Relaxed structures from a DFT study of Pt on Zr's site in ZrO2 (Pca21)

They can include metastable forms and reference structures, such as a clean host or a free molecule. Learned potentials proposed many of the starting structures, and made any amorphous part.

A periodic cell (O128PtZr63), relaxed in r2SCAN:
192
Lattice="0 10.1442 10.1948 0 10.1442 -10.1948 -10.5722 10.1442 0" pbc="T T T"
O -1.116 10.369 -9.02
O -3.856 15.016 -8.927
O -6.503 15.408 -8.912
O -9.113 20.142 -8.916
O -7.235 18.119 -8.374
O -1.944 13.063 -8.324
Zr -0.163 8.965 -7.667
Zr -2.788 11.343 -7.662
Zr -5.448 14.033 -7.645
Zr -8.093 16.396 -7.64
O -1.417 10.332 -6.404
O -4.075 15.03 -6.369
O -6.721 15.395 -6.363
O -9.337 20.091 -6.379
O -0.705 7.956 -5.824
O -3.347 12.325 -5.822
O -5.994 13.026 -5.81
O -0.708 13.045 -5.781
O -8.642 17.395 -5.818
O -3.372 17.415 -5.846
O -6.006 18.09 -5.834
O -8.626 22.477 -5.8
Zr -2.476 8.96 -5.113
Zr -5.124 11.323 -5.104
Zr -7.776 14.024 -5.089
Zr -2.489 14.023 -5.089
Zr -10.422 16.393 -5.085
Zr -5.129 16.399 -5.1
Zr -7.777 19.093 -5.099
Zr -10.409 21.472 -5.115
O -1.204 5.238 -3.793
O -3.864 9.945 -3.822
O -6.508 10.334 -3.814
O -1.224 10.33 -3.842
O -9.148 15.022 -3.809
O -3.864 15.027 -3.818
O -6.506 15.393 -3.818
O -1.216 15.38 -3.812
O -9.157 20.095 -3.826
O -3.865 20.085 -3.82
O -6.512 20.473 -3.817
O -9.146 25.171 -3.807
O -1.936 7.939 -3.286
O -4.584 12.329 -3.274
O -1.95 13.021 -3.256
O -9.864 17.402 -3.269
O -4.589 17.4 -3.277
O -1.928 18.05 -3.346
O -7.232 18.091 -3.28
O -9.879 22.466 -3.273
O -7.231 23.172 -3.27
O -7.238 13.024 -3.242
Zr -5.445 8.95 -2.559
Zr -0.172 8.956 -2.564
Zr -2.813 11.321 -2.555
Zr -5.452 14.026 -2.553
Zr -8.094 16.394 -2.556
Zr -2.804 16.396 -2.56
Zr -8.102 21.468 -2.557
Zr -0.144 3.826 -2.515
Zr -2.787 6.231 -2.54
Zr -8.117 11.313 -2.549
Zr -0.166 14.021 -2.548
Zr -5.461 19.102 -2.549
O -1.626 20.271 -1.414
O -4.085 9.955 -1.27
O -6.738 10.305 -1.271
O -1.438 10.315 -1.284
O -9.334 15.018 -1.259
O -4.074 15.016 -1.267
O -6.699 15.414 -1.27
O -1.436 15.388 -1.267
O -9.377 20.094 -1.272
O -4.165 20.114 -1.258
O -6.758 20.47 -1.265
O -9.358 25.177 -1.265
O -1.411 5.177 -1.247
O -3.367 17.409 -0.754
O -8.649 27.583 -0.751
O -0.63 2.776 -0.666
O -3.344 7.246 -0.727
O -5.989 7.945 -0.719
O -0.722 7.925 -0.743
O -3.357 12.328 -0.722
O -6.01 13.023 -0.722
O -0.715 13.021 -0.719
O -8.644 17.397 -0.723
O -6.013 18.089 -0.722
O -0.726 18.052 -0.733
O -8.646 22.484 -0.729
O -3.352 22.459 -0.715
O -6 23.173 -0.73
O -8.59 12.318 -0.645
Zr -2.447 3.823 0.021
Zr -5.112 6.229 -0.015
Zr -7.741 8.936 -0.006
Zr -2.487 8.953 -0.009
Zr -5.126 11.331 0
Zr -2.489 14.03 -0.003
Zr -7.747 14.08 0.014
Zr -10.408 16.391 -0.004
Zr -5.116 16.405 -0.016
Zr -7.776 19.095 -0.002
Zr -2.498 19.106 -0.019
Zr -10.413 21.47 -0.009
Zr -5.145 21.475 0.003
Zr -7.772 24.179 -0.006
Zr -10.418 26.541 -0.009
Pt -10.138 11.392 0.234
O -1.218 5.282 1.294
O -3.855 9.958 1.276
O -6.485 10.337 1.29
O -1.218 10.329 1.261
O -9.151 15.022 1.299
O -3.856 15.041 1.283
O -6.502 15.41 1.281
O -1.217 15.418 1.287
O -9.144 20.105 1.277
O -3.831 20.121 1.282
O -6.496 20.464 1.283
O -9.142 25.175 1.288
O -4.583 7.259 1.81
O -1.939 7.958 1.816
O -4.58 12.345 1.818
O -7.229 13.046 1.843
O -1.935 13.032 1.825
O -9.858 17.41 1.815
O -4.56 17.42 1.808
O -7.217 18.098 1.838
O -1.926 18.135 1.847
O -9.863 22.478 1.823
O -4.575 22.482 1.834
O -7.214 23.163 1.813
O -9.847 27.571 1.808
O -9.917 12.33 1.994
Zr -2.816 6.257 2.535
Zr -5.432 8.955 2.546
Zr -0.165 8.962 2.533
Zr -2.804 11.332 2.54
Zr -0.161 14.031 2.548
Zr -5.435 19.107 2.549
Zr -8.088 21.472 2.544
Zr -0.186 3.952 2.586
Zr -8.03 11.352 2.597
Zr -5.435 14.043 2.556
Zr -8.095 16.414 2.563
Zr -2.797 16.41 2.552
O -1.443 5.269 3.842
O -4.071 9.965 3.823
O -6.702 10.327 3.839
O -1.424 10.331 3.801
O -4.066 15.036 3.83
O -6.71 15.408 3.831
O -1.427 15.401 3.841
O -9.351 20.095 3.826
O -4.06 20.102 3.824
O -6.705 20.477 3.827
O -9.361 25.173 3.834
O -9.363 15.049 3.853
O -0.709 7.953 4.343
O -3.351 12.336 4.373
O -6.001 13.019 4.363
O -0.706 13.018 4.367
O -8.636 17.41 4.385
O -3.353 17.41 4.368
O -5.986 18.1 4.376
O -8.63 22.474 4.364
Zr -2.479 8.959 5.078
Zr -5.121 11.328 5.103
Zr -7.764 14.046 5.108
Zr -2.469 14.024 5.111
Zr -10.426 16.427 5.13
Zr -5.116 16.403 5.103
Zr -7.763 19.111 5.095
Zr -10.41 21.46 5.082
O -1.214 10.329 6.333
O -3.851 15.028 6.376
O -6.501 15.4 6.375
O -9.142 20.08 6.392
O -4.596 12.336 6.911
O -1.925 13.011 6.933
O -9.869 17.403 6.932
O -4.568 17.392 6.933
O -7.209 18.09 6.915
O -9.844 22.474 6.891
Zr -2.814 11.309 7.648
Zr -5.446 14.031 7.642
Zr -8.099 16.403 7.639
Zr -0.207 8.983 7.665
O -4.063 15.013 8.919
O -6.715 15.407 8.927
O -9.477 20.208 8.931

A periodic cell (O128PtZr63, charge -2), relaxed in r2SCAN:
192
Lattice="0 10.1442 10.1948 0 10.1442 -10.1948 -10.5722 10.1442 0" pbc="T T T"
O -1.347 10.277 -8.872
O -3.878 15.031 -8.911
O -6.501 15.391 -8.918
O -9.064 19.993 -8.811
O -7.169 18.048 -8.355
O -1.967 13.069 -8.324
Zr -0.148 9.05 -7.716
Zr -2.771 11.3 -7.699
Zr -5.45 14.02 -7.651
Zr -8.101 16.396 -7.645
O -1.399 10.368 -6.351
O -4.077 15.033 -6.367
O -6.732 15.382 -6.359
O -9.347 20.078 -6.319
O -0.71 7.968 -5.832
O -3.337 12.331 -5.806
O -5.991 13.018 -5.826
O -8.623 17.401 -5.812
O -3.353 17.411 -5.824
O -5.989 18.099 -5.811
O -0.693 13.097 -5.695
O -8.546 22.414 -5.633
Zr -2.454 8.969 -5.118
Zr -5.1 11.328 -5.122
Zr -7.797 14.008 -5.085
Zr -2.49 14.032 -5.089
Zr -10.408 16.43 -5.11
Zr -5.131 16.398 -5.1
Zr -7.774 19.12 -5.108
Zr -10.387 21.498 -5.113
O -1.2 5.254 -3.83
O -3.856 9.954 -3.831
O -6.5 10.327 -3.841
O -1.213 10.348 -3.819
O -3.858 15.042 -3.811
O -9.111 15.098 -3.827
O -6.489 15.402 -3.814
O -1.218 15.427 -3.806
O -9.149 20.1 -3.801
O -3.865 20.103 -3.838
O -6.503 20.492 -3.826
O -9.146 25.185 -3.805
O -1.931 7.962 -3.278
O -4.572 12.332 -3.282
O -7.178 13.013 -3.291
O -9.867 17.427 -3.269
O -4.582 17.413 -3.271
O -7.223 18.115 -3.269
O -1.939 18.106 -3.291
O -1.962 13.055 -3.228
O -9.886 22.469 -3.213
O -7.22 23.205 -3.225
Zr -0.151 3.88 -2.571
Zr -2.799 6.264 -2.557
Zr -5.447 8.965 -2.558
Zr -0.158 8.976 -2.557
Zr -8.079 11.322 -2.584
Zr -2.803 11.327 -2.562
Zr -5.439 14.033 -2.558
Zr -8.081 16.415 -2.551
Zr -5.449 19.114 -2.559
Zr -8.097 21.487 -2.563
Zr -0.171 14.042 -2.547
Zr -2.806 16.415 -2.542
O -1.428 5.297 -1.279
O -4.058 9.953 -1.28
O -1.426 10.337 -1.274
O -6.682 10.356 -1.286
O -9.347 15.041 -1.286
O -4.071 15.025 -1.268
O -6.707 15.406 -1.272
O -1.434 15.406 -1.266
O -9.353 20.102 -1.272
O -4.086 20.114 -1.29
O -6.72 20.479 -1.282
O -9.364 25.169 -1.264
Pt -10.388 11.398 -0.892
O -8.626 12.347 -0.787
O -0.716 18.086 -0.752
O -0.721 3.011 -0.724
O -3.348 7.268 -0.729
O -5.982 7.954 -0.741
O -0.7 7.965 -0.713
O -3.357 12.332 -0.727
O -6.004 13.029 -0.726
O -0.709 13.031 -0.715
O -8.641 17.403 -0.715
O -3.365 17.401 -0.721
O -6 18.099 -0.729
O -8.627 22.47 -0.709
O -3.351 22.485 -0.739
O -5.986 23.179 -0.727
O -8.605 27.5 -0.68
Zr -2.476 3.891 0.01
Zr -5.128 6.262 0.001
Zr -7.765 8.972 0.032
Zr -2.477 8.96 -0.008
Zr -5.126 11.323 -0.013
Zr -7.769 14.042 -0.001
Zr -2.483 14.032 -0.012
Zr -10.426 16.385 -0.012
Zr -5.12 16.404 -0.008
Zr -7.772 19.103 -0.016
Zr -2.472 19.119 0.036
Zr -10.412 21.473 -0.017
Zr -5.129 21.473 -0.016
Zr -7.765 24.18 -0.011
Zr -10.406 26.563 0.016
O -1.242 5.289 1.269
O -3.848 9.961 1.269
O -6.472 10.307 1.264
O -1.213 10.331 1.267
O -9.166 15 1.275
O -3.869 15.02 1.274
O -6.52 15.403 1.271
O -1.217 15.38 1.273
O -9.159 20.081 1.264
O -3.925 20.073 1.259
O -6.521 20.469 1.259
O -9.141 25.154 1.286
O -4.556 7.268 1.813
O -1.936 7.961 1.83
O -4.582 12.331 1.829
O -7.224 13.016 1.803
O -1.942 13.019 1.807
O -9.87 17.388 1.83
O -4.59 17.39 1.835
O -1.914 18.035 1.796
O -7.229 18.092 1.824
O -9.87 22.466 1.803
O -4.578 22.467 1.812
O -7.208 23.157 1.796
O -9.869 27.536 1.837
O -9.868 12.299 2.265
Zr -2.802 6.247 2.54
Zr -5.442 8.955 2.544
Zr -0.163 8.951 2.532
Zr -8.141 11.311 2.541
Zr -2.802 11.329 2.535
Zr -5.463 14.026 2.538
Zr -0.158 14.028 2.531
Zr -8.103 16.385 2.542
Zr -2.8 16.39 2.541
Zr -5.456 19.104 2.531
Zr -8.087 21.462 2.506
Zr -0.179 3.858 2.573
O -1.431 5.274 3.839
O -4.063 9.957 3.817
O -6.699 10.324 3.817
O -1.426 10.319 3.803
O -9.34 15.02 3.841
O -4.071 15.018 3.826
O -6.706 15.411 3.82
O -1.43 15.403 3.821
O -9.345 20.091 3.808
O -4.044 20.092 3.805
O -6.703 20.471 3.808
O -9.38 25.17 3.835
O -0.738 13.01 4.314
O -8.624 22.488 4.268
O -0.7 7.955 4.373
O -3.35 12.328 4.371
O -5.979 13.042 4.375
O -8.634 17.405 4.368
O -3.347 17.405 4.374
O -5.992 18.104 4.378
Zr -10.394 21.485 5.049
Zr -2.476 8.961 5.078
Zr -5.132 11.326 5.07
Zr -7.76 14.037 5.115
Zr -2.477 14.034 5.079
Zr -10.409 16.393 5.094
Zr -5.116 16.402 5.086
Zr -7.766 19.106 5.083
O -1.21 10.358 6.352
O -3.846 15.031 6.373
O -6.493 15.415 6.376
O -9.157 20.144 6.352
O -9.738 22.65 6.663
O -4.583 12.344 6.906
O -1.914 13.019 6.898
O -9.856 17.425 6.915
O -4.58 17.406 6.92
O -7.229 18.108 6.918
Zr -0.174 8.968 7.633
Zr -2.822 11.338 7.613
Zr -5.44 14.045 7.646
Zr -8.093 16.415 7.663
O -1.505 10.302 8.902
O -4.067 15.043 8.925
O -6.705 15.405 8.922
O -9.242 19.908 8.909

A periodic cell (O128PtZr63, charge -4), relaxed in r2SCAN:
192
Lattice="0 10.1442 10.1948 0 10.1442 -10.1948 -10.5722 10.1442 0" pbc="T T T"
O -1.361 10.287 -8.892
O -3.881 15.054 -8.927
O -6.508 15.409 -8.933
O -9.1 19.882 -8.788
O -7.176 18.06 -8.367
O -1.971 13.089 -8.315
Zr -0.17 9.034 -7.711
Zr -2.769 11.305 -7.709
Zr -5.439 14.045 -7.681
Zr -8.105 16.423 -7.653
O -10.102 22.221 -7.704
O -1.411 10.352 -6.356
O -4.066 15.035 -6.377
O -6.712 15.401 -6.377
O -9.33 20.044 -6.305
O -5.976 13.033 -5.868
O -0.709 7.96 -5.812
O -3.324 12.33 -5.791
O -8.611 17.389 -5.8
O -3.347 17.407 -5.837
O -5.987 18.104 -5.818
O -0.692 13.128 -5.662
O -8.544 22.424 -5.642
Zr -2.457 8.973 -5.115
Zr -5.112 11.352 -5.12
Zr -7.77 14.028 -5.105
Zr -2.493 14.047 -5.094
Zr -10.408 16.409 -5.091
Zr -5.126 16.403 -5.109
Zr -7.769 19.116 -5.106
Zr -10.385 21.502 -5.148
O -6.494 10.315 -3.861
O -1.18 5.239 -3.809
O -3.855 9.97 -3.836
O -1.21 10.364 -3.835
O -3.87 15.05 -3.812
O -9.087 15.062 -3.81
O -6.488 15.413 -3.821
O -1.226 15.424 -3.82
O -9.151 20.116 -3.808
O -3.846 20.124 -3.819
O -6.504 20.497 -3.828
O -9.142 25.194 -3.803
O -7.16 12.986 -3.374
O -1.937 7.974 -3.273
O -4.584 12.344 -3.265
O -9.868 17.44 -3.284
O -4.586 17.432 -3.289
O -7.23 18.121 -3.261
O -1.928 18.076 -3.326
O -1.971 13.072 -3.222
O -9.897 22.48 -3.231
O -7.236 23.223 -3.221
Zr -2.781 6.253 -2.558
Zr -5.452 8.977 -2.563
Zr -0.159 8.991 -2.576
Zr -8.148 11.299 -2.623
Zr -2.811 11.345 -2.574
Zr -0.172 14.054 -2.562
Zr -2.811 16.433 -2.55
Zr -5.453 19.126 -2.558
Zr -8.109 21.504 -2.575
Zr -0.103 3.79 -2.48
Zr -5.495 14.036 -2.539
Zr -8.101 16.414 -2.532
O -1.573 20.314 -1.402
O -1.444 5.342 -1.252
O -4.062 9.967 -1.289
O -6.683 10.422 -1.301
O -1.436 10.364 -1.29
O -4.091 15.027 -1.271
O -9.42 15.163 -1.251
O -6.732 15.421 -1.275
O -1.442 15.417 -1.275
O -9.37 20.135 -1.288
O -4.141 20.131 -1.272
O -6.745 20.499 -1.287
O -9.37 25.181 -1.265
O -8.765 12.689 -1.241
O -0.907 2.88 -0.909
O -3.367 7.292 -0.742
O -6.007 7.99 -0.748
O -0.71 8.014 -0.727
O -3.373 12.342 -0.728
O -6.044 13.045 -0.663
O -0.719 13.051 -0.724
O -3.372 17.414 -0.737
O -8.656 17.47 -0.727
O -6.007 18.115 -0.724
O -0.698 18.084 -0.717
O -8.643 22.494 -0.721
O -3.413 22.49 -0.726
O -6.008 23.199 -0.732
O -8.618 27.522 -0.674
Zr -2.438 3.876 -0.021
Zr -5.136 6.285 -0.012
Zr -7.819 9.037 -0.032
Zr -2.492 8.981 -0.029
Zr -5.142 11.333 -0.024
Zr -2.498 14.049 -0.023
Zr -10.44 16.449 0.011
Zr -5.137 16.408 -0.016
Zr -7.78 19.132 -0.021
Zr -2.473 19.15 0
Zr -10.423 21.494 -0.028
Zr -5.15 21.491 -0.016
Zr -7.77 24.206 -0.025
Zr -10.411 26.567 0.02
Zr -7.821 14.016 0.104
Pt -9.703 12.256 0.507
O -6.517 10.337 1.248
O -9.168 20.122 1.24
O -1.224 5.272 1.27
O -3.873 9.971 1.262
O -1.237 10.352 1.251
O -3.865 15.039 1.274
O -9.141 15.145 1.332
O -6.499 15.431 1.291
O -1.227 15.384 1.264
O -3.93 20.088 1.256
O -6.531 20.495 1.263
O -9.141 25.156 1.283
O -4.561 7.285 1.808
O -1.938 7.956 1.79
O -4.604 12.339 1.829
O -1.952 13.029 1.793
O -4.589 17.407 1.828
O -9.857 17.458 1.842
O -1.915 18.045 1.802
O -7.228 18.131 1.824
O -9.876 22.483 1.8
O -4.575 22.48 1.818
O -7.211 23.177 1.788
O -9.897 27.498 1.874
O -7.237 13.104 2.007
Zr -2.807 6.251 2.522
Zr -5.471 8.973 2.53
Zr -0.181 8.98 2.514
Zr -2.824 11.345 2.529
Zr -0.161 14.045 2.529
Zr -2.8 16.409 2.537
Zr -5.445 19.127 2.519
Zr -8.09 21.485 2.504
Zr -0.165 3.882 2.583
Zr -8.156 11.305 2.553
Zr -5.447 14.048 2.562
Zr -8.076 16.434 2.569
O -1.416 5.276 3.813
O -4.064 9.957 3.818
O -6.688 10.332 3.811
O -1.444 10.324 3.788
O -4.063 15.047 3.832
O -6.694 15.437 3.842
O -1.423 15.415 3.819
O -9.341 20.095 3.764
O -4.053 20.113 3.807
O -6.701 20.492 3.799
O -9.37 25.166 3.836
O -9.339 15.028 3.858
O -0.702 7.962 4.344
O -3.357 12.348 4.344
O -0.737 13.01 4.283
O -8.626 22.493 4.285
O -5.95 13.076 4.441
O -8.635 17.411 4.399
O -3.35 17.422 4.369
O -5.988 18.11 4.355
Zr -10.422 21.463 5.013
Zr -2.474 8.964 5.098
Zr -5.116 11.336 5.086
Zr -7.753 14.048 5.109
Zr -2.457 14.038 5.091
Zr -10.416 16.423 5.117
Zr -5.117 16.415 5.093
Zr -7.756 19.123 5.066
O -1.197 10.339 6.324
O -9.165 20.108 6.281
O -3.844 15.05 6.369
O -6.494 15.425 6.381
O -9.852 22.512 6.692
O -1.927 13.006 6.828
O -4.592 12.351 6.915
O -9.876 17.424 6.945
O -4.577 17.427 6.914
O -7.224 18.112 6.905
Zr -5.436 14.048 7.638
Zr -0.155 9.035 7.701
Zr -2.778 11.355 7.666
Zr -8.111 16.439 7.658
O -9.194 20.006 8.807
O -4.071 15.054 8.917
O -6.711 15.431 8.915

A periodic cell (O128PtZr63, charge -3, atomic moments summing to 0.9 μB), relaxed in r2SCAN:
192
Lattice="0 10.1442 10.1948 0 10.1442 -10.1948 -10.5722 10.1442 0" pbc="T T T"
O -1.349 10.309 -8.897
O -3.874 15.045 -8.933
O -6.502 15.414 -8.934
O -9.077 20.012 -8.815
O -7.184 18.077 -8.359
O -1.977 13.09 -8.304
Zr -0.165 9.054 -7.723
Zr -2.783 11.308 -7.702
Zr -5.445 14.042 -7.675
Zr -8.098 16.421 -7.653
O -1.404 10.359 -6.362
O -4.067 15.033 -6.381
O -6.713 15.398 -6.377
O -9.322 20.033 -6.309
O -5.977 13.028 -5.862
O -0.709 7.966 -5.829
O -3.33 12.328 -5.79
O -8.61 17.378 -5.795
O -3.351 17.41 -5.843
O -5.988 18.096 -5.819
O -0.694 13.122 -5.666
O -8.531 22.407 -5.634
Zr -2.458 8.974 -5.121
Zr -5.111 11.344 -5.119
Zr -7.766 14.024 -5.108
Zr -2.496 14.041 -5.088
Zr -10.413 16.422 -5.109
Zr -5.124 16.397 -5.107
Zr -7.771 19.095 -5.088
Zr -10.384 21.499 -5.146
O -6.495 10.312 -3.856
O -1.19 5.254 -3.826
O -3.853 9.967 -3.836
O -1.211 10.361 -3.838
O -3.87 15.047 -3.816
O -9.106 15.051 -3.815
O -6.495 15.413 -3.818
O -1.223 15.419 -3.818
O -9.152 20.112 -3.807
O -3.846 20.117 -3.822
O -6.501 20.492 -3.824
O -9.143 25.191 -3.799
O -7.169 12.993 -3.36
O -1.933 7.972 -3.284
O -4.582 12.34 -3.27
O -9.868 17.436 -3.29
O -4.585 17.43 -3.289
O -7.23 18.116 -3.255
O -1.925 18.073 -3.333
O -1.971 13.067 -3.221
O -9.893 22.479 -3.233
O -7.227 23.213 -3.227
Zr -0.114 3.835 -2.554
Zr -2.788 6.261 -2.564
Zr -5.447 8.972 -2.565
Zr -0.16 8.991 -2.576
Zr -8.137 11.286 -2.617
Zr -2.809 11.341 -2.572
Zr -0.172 14.049 -2.557
Zr -2.811 16.428 -2.552
Zr -5.449 19.124 -2.554
Zr -8.106 21.498 -2.573
Zr -5.486 14.03 -2.545
Zr -8.102 16.412 -2.542
O -1.567 20.319 -1.402
O -1.449 5.313 -1.267
O -4.058 9.964 -1.289
O -6.672 10.41 -1.29
O -1.432 10.358 -1.291
O -4.093 15.032 -1.27
O -9.411 15.133 -1.261
O -6.745 15.412 -1.269
O -1.442 15.416 -1.275
O -9.369 20.128 -1.287
O -4.138 20.14 -1.275
O -6.742 20.495 -1.284
O -9.368 25.178 -1.264
O -8.722 12.608 -1.15
O -0.812 2.884 -0.892
O -3.362 7.288 -0.746
O -5.998 7.985 -0.747
O -0.714 7.996 -0.736
O -3.367 12.344 -0.729
O -6.031 13.048 -0.682
O -0.717 13.046 -0.722
O -3.372 17.416 -0.74
O -8.656 17.454 -0.731
O -6.007 18.109 -0.725
O -0.698 18.085 -0.719
O -8.639 22.493 -0.723
O -3.378 22.495 -0.724
O -5.999 23.2 -0.732
O -8.609 27.517 -0.675
Zr -2.453 3.889 -0.015
Zr -5.133 6.28 -0.02
Zr -7.806 9.03 -0.031
Zr -2.489 8.982 -0.028
Zr -5.133 11.338 -0.026
Zr -7.836 14.023 0.048
Zr -2.493 14.048 -0.02
Zr -10.44 16.439 0.002
Zr -5.134 16.407 -0.012
Zr -7.78 19.127 -0.024
Zr -2.472 19.149 -0.002
Zr -10.418 21.492 -0.027
Zr -5.147 21.493 -0.016
Zr -7.771 24.202 -0.022
Zr -10.408 26.565 0.016
Pt -9.982 12.277 0.469
O -1.232 10.35 1.249
O -9.164 20.116 1.241
O -1.23 5.282 1.268
O -3.866 9.968 1.263
O -6.492 10.337 1.267
O -3.867 15.034 1.27
O -9.145 15.112 1.324
O -6.507 15.413 1.285
O -1.223 15.392 1.269
O -3.929 20.088 1.256
O -6.528 20.493 1.26
O -9.14 25.168 1.285
O -4.564 7.274 1.802
O -1.938 7.957 1.79
O -4.605 12.342 1.827
O -1.953 13.029 1.799
O -9.86 17.444 1.83
O -4.591 17.403 1.827
O -7.229 18.12 1.817
O -1.913 18.057 1.809
O -9.875 22.483 1.8
O -4.581 22.479 1.817
O -7.214 23.178 1.789
O -7.277 13.042 1.89
O -9.873 27.543 1.851
Zr -2.807 6.255 2.524
Zr -5.45 8.956 2.533
Zr -0.177 8.977 2.512
Zr -2.82 11.341 2.529
O -10.019 12.119 2.49
Zr -5.461 14.043 2.548
Zr -0.163 14.041 2.529
Zr -2.802 16.41 2.535
Zr -5.449 19.122 2.518
Zr -8.091 21.483 2.503
Zr -0.179 3.906 2.598
Zr -8.083 11.272 2.6
Zr -8.083 16.427 2.563
O -1.422 5.277 3.817
O -4.069 9.963 3.818
O -6.686 10.313 3.83
O -1.438 10.325 3.785
O -4.078 15.033 3.821
O -6.705 15.418 3.83
O -1.43 15.414 3.817
O -9.341 20.096 3.764
O -4.053 20.105 3.806
O -6.7 20.489 3.799
O -9.376 25.172 3.832
O -9.341 15.027 3.861
O -0.701 7.96 4.341
O -0.735 13.018 4.302
O -5.99 18.101 4.35
O -8.628 22.493 4.289
O -3.353 12.341 4.353
O -5.976 13.045 4.388
O -8.635 17.408 4.391
O -3.348 17.415 4.37
Zr -10.416 21.464 5.016
Zr -2.472 8.961 5.092
Zr -5.111 11.336 5.092
Zr -7.757 14.048 5.119
Zr -2.469 14.038 5.082
Zr -10.414 16.426 5.123
Zr -5.117 16.41 5.086
Zr -7.756 19.116 5.063
O -1.202 10.349 6.323
O -9.165 20.109 6.281
O -3.846 15.048 6.364
O -6.492 15.417 6.371
O -9.846 22.512 6.719
O -4.587 12.355 6.906
O -1.933 13.031 6.862
O -9.872 17.421 6.944
O -4.579 17.42 6.912
O -7.22 18.108 6.901
Zr -5.438 14.049 7.638
Zr -0.153 9.034 7.699
Zr -2.777 11.342 7.653
Zr -8.107 16.437 7.659
O -9.187 19.992 8.807
O -4.067 15.049 8.914
O -6.706 15.426 8.915
